Relaxed structures: Al2PAs

Biaxial strain was applied to Al2PAs in the (0001) plane. Positive strain is tensile. Indices refer to the conventional cell of the ordered crystal (R3m). On the cubic axes of the simpler crystal in which P and As aren't told apart, (0001) is of the type {111}. The atoms and the rest of the lattice relaxed, so that the only stress is the imposed one.

Al2PAs (R3m), -2.4% biaxial strain in the (0001) plane, relaxed in PBEsol (VASP):
{"group": "R3m", "cell": {"a": 3.847, "c": 19.581}, "sites": [["Al", "3a", 0, 0, 0.5036], ["Al", "3a", 0, 0, 0.9985], ["As", "3a", 0, 0, 0.1236], ["P", "3a", 0, 0, 0.6244]]}

Al2PAs (R3m), -1.2% biaxial strain in the (0001) plane, relaxed in PBEsol (VASP):
{"group": "R3m", "cell": {"a": 3.894, "c": 19.446}, "sites": [["Al", "3a", 0, 0, 0.5031], ["Al", "3a", 0, 0, 0.998], ["As", "3a", 0, 0, 0.1241], ["P", "3a", 0, 0, 0.6249]]}

Al2PAs (R3m), +1.2% biaxial strain in the (0001) plane, relaxed in PBEsol (VASP):
{"group": "R3m", "cell": {"a": 3.989, "c": 19.191}, "sites": [["Al", "3a", 0, 0, 0.5021], ["Al", "3a", 0, 0, 0.997], ["As", "3a", 0, 0, 0.1251], ["P", "3a", 0, 0, 0.6257]]}

Al2PAs (R3m), +2.4% biaxial strain in the (0001) plane, relaxed in PBEsol (VASP):
{"group": "R3m", "cell": {"a": 4.036, "c": 19.072}, "sites": [["Al", "3a", 0, 0, 0.0034], ["Al", "3a", 0, 0, 0.4983], ["As", "3a", 0, 0, 0.8744], ["P", "3a", 0, 0, 0.3739]]}

Al2PAs (R3m), +2.4% biaxial strain in the (0001) plane, other dimensions held, relaxed in PBEsol (VASP):
{"group": "R3m", "cell": {"a": 4.036, "c": 19.316}, "sites": [["Al", "3a", 0, 0, 0.003], ["Al", "3a", 0, 0, 0.498], ["As", "3a", 0, 0, 0.8747], ["P", "3a", 0, 0, 0.3743]]}
